Relaxed structures: PbSbSe2I

Hydrostatic pressure was applied to PbSbSe2I. The atoms and the lattice relaxed at each pressure.

PbSbSe2I (C2/m), at 1.5 GPa, relaxed in HSE06 (VASP):
{"group": "C2/m", "cell": {"a": 14.251, "b": 4.141, "c": 10.687, "beta": 91.93}, "sites": [["I", "4i", 0.1446, 0.5, 0.3941], ["Pb", "2a", 0, 0, 0], ["Pb", "2c", 0, 0, 0.5], ["Sb", "4i", 0.2175, 0.5, 0.8239], ["Se", "4i", 0.0997, 0, 0.7566], ["Se", "4i", 0.1536, 0.5, 0.0517]]}

PbSbSe2I (C2/m), at 1.5 GPa, relaxed in PBEsol (VASP):
{"group": "C2/m", "cell": {"a": 13.999, "b": 4.099, "c": 10.516, "beta": 90.97}, "sites": [["I", "4i", 0.1499, 0.5, 0.3963], ["Pb", "2a", 0, 0, 0], ["Pb", "2c", 0, 0, 0.5], ["Sb", "4i", 0.222, 0.5, 0.8199], ["Se", "4i", 0.0988, 0, 0.7531], ["Se", "4i", 0.1529, 0.5, 0.0559]]}

PbSbSe2I (C2/m), at 1.5 GPa, relaxed in r2SCAN (VASP):
{"group": "C2/m", "cell": {"a": 14.252, "b": 4.161, "c": 10.711, "beta": 92.11}, "sites": [["I", "4i", 0.1453, 0.5, 0.3966], ["Pb", "2a", 0, 0, 0], ["Pb", "2c", 0, 0, 0.5], ["Sb", "4i", 0.2169, 0.5, 0.8237], ["Se", "4i", 0.0979, 0, 0.7563], ["Se", "4i", 0.1531, 0.5, 0.0531]]}

PbSbSe2I (C2/m), at 3 GPa, relaxed in HSE06 (VASP):
{"group": "C2/m", "cell": {"a": 14.072, "b": 4.096, "c": 10.51, "beta": 91.46}, "sites": [["I", "4i", 0.1483, 0.5, 0.3964], ["Pb", "2a", 0, 0, 0], ["Pb", "2c", 0, 0, 0.5], ["Sb", "4i", 0.2198, 0.5, 0.8209], ["Se", "4i", 0.0997, 0, 0.7543], ["Se", "4i", 0.1537, 0.5, 0.0532]]}

PbSbSe2I (C2/m), at 3 GPa, relaxed in PBEsol (VASP):
{"group": "C2/m", "cell": {"a": 13.859, "b": 4.056, "c": 10.375, "beta": 90.53}, "sites": [["I", "4i", 0.1529, 0.5, 0.3992], ["Pb", "2a", 0, 0, 0], ["Pb", "2c", 0, 0, 0.5], ["Sb", "4i", 0.2234, 0.5, 0.8176], ["Se", "4i", 0.0985, 0, 0.7513], ["Se", "4i", 0.1526, 0.5, 0.0575]]}

PbSbSe2I (C2/m), at 3 GPa, relaxed in r2SCAN (VASP):
{"group": "C2/m", "cell": {"a": 14.073, "b": 4.115, "c": 10.554, "beta": 91.68}, "sites": [["I", "4i", 0.1484, 0.5, 0.3983], ["Pb", "2a", 0, 0, 0], ["Pb", "2c", 0, 0, 0.5], ["Sb", "4i", 0.219, 0.5, 0.821], ["Se", "4i", 0.0977, 0, 0.7544], ["Se", "4i", 0.1531, 0.5, 0.0544]]}

PbSbSe2I (C2/m), at 4.5 GPa, relaxed in HSE06 (VASP):
{"group": "C2/m", "cell": {"a": 13.936, "b": 4.056, "c": 10.372, "beta": 91.09}, "sites": [["I", "4i", 0.1509, 0.5, 0.3986], ["Pb", "2a", 0, 0, 0], ["Pb", "2c", 0, 0, 0.5], ["Sb", "4i", 0.2214, 0.5, 0.8186], ["Se", "4i", 0.0995, 0, 0.7527], ["Se", "4i", 0.1536, 0.5, 0.0545]]}

PbSbSe2I (C2/m), at 4.5 GPa, relaxed in PBEsol (VASP):
{"group": "C2/m", "cell": {"a": 13.744, "b": 4.017, "c": 10.261, "beta": 90.16}, "sites": [["I", "4i", 0.155, 0.5, 0.4014], ["Pb", "2a", 0, 0, 0], ["Pb", "2c", 0, 0, 0.5], ["Sb", "4i", 0.2244, 0.5, 0.8159], ["Se", "4i", 0.0981, 0, 0.7499], ["Se", "4i", 0.1522, 0.5, 0.0589]]}

PbSbSe2I (C2/m), at 4.5 GPa, relaxed in r2SCAN (VASP):
{"group": "C2/m", "cell": {"a": 13.925, "b": 4.076, "c": 10.432, "beta": 91.33}, "sites": [["I", "4i", 0.1508, 0.5, 0.3997], ["Pb", "2a", 0, 0, 0], ["Pb", "2c", 0, 0, 0.5], ["Sb", "4i", 0.2205, 0.5, 0.819], ["Se", "4i", 0.0973, 0, 0.753], ["Se", "4i", 0.153, 0.5, 0.0556]]}

PbSbSe2I (C2/m), at 6 GPa, relaxed in HSE06 (VASP):
{"group": "C2/m", "cell": {"a": 13.815, "b": 4.021, "c": 10.264, "beta": 90.76}, "sites": [["I", "4i", 0.1529, 0.5, 0.4003], ["Pb", "2a", 0, 0, 0], ["Pb", "2c", 0, 0, 0.5], ["Sb", "4i", 0.2225, 0.5, 0.8169], ["Se", "4i", 0.0992, 0, 0.7515], ["Se", "4i", 0.1534, 0.5, 0.0558]]}

PbSbSe2I (C2/m), at 6 GPa, relaxed in PBEsol (VASP):
{"group": "C2/m", "cell": {"a": 13.646, "b": 3.982, "c": 10.165, "beta": 90.18}, "sites": [["I", "4i", 0.1567, 0.5, 0.5967], ["Pb", "2a", 0, 0, 0], ["Pb", "2c", 0, 0, 0.5], ["Sb", "4i", 0.2251, 0.5, 0.1855], ["Se", "4i", 0.0977, 0, 0.2512], ["Se", "4i", 0.1518, 0.5, 0.9396]]}

PbSbSe2I (C2/m), at 6 GPa, relaxed in r2SCAN (VASP):
{"group": "C2/m", "cell": {"a": 13.799, "b": 4.04, "c": 10.333, "beta": 91.01}, "sites": [["I", "4i", 0.1526, 0.5, 0.4009], ["Pb", "2a", 0, 0, 0], ["Pb", "2c", 0, 0, 0.5], ["Sb", "4i", 0.2216, 0.5, 0.8173], ["Se", "4i", 0.0969, 0, 0.7519], ["Se", "4i", 0.1528, 0.5, 0.0568]]}
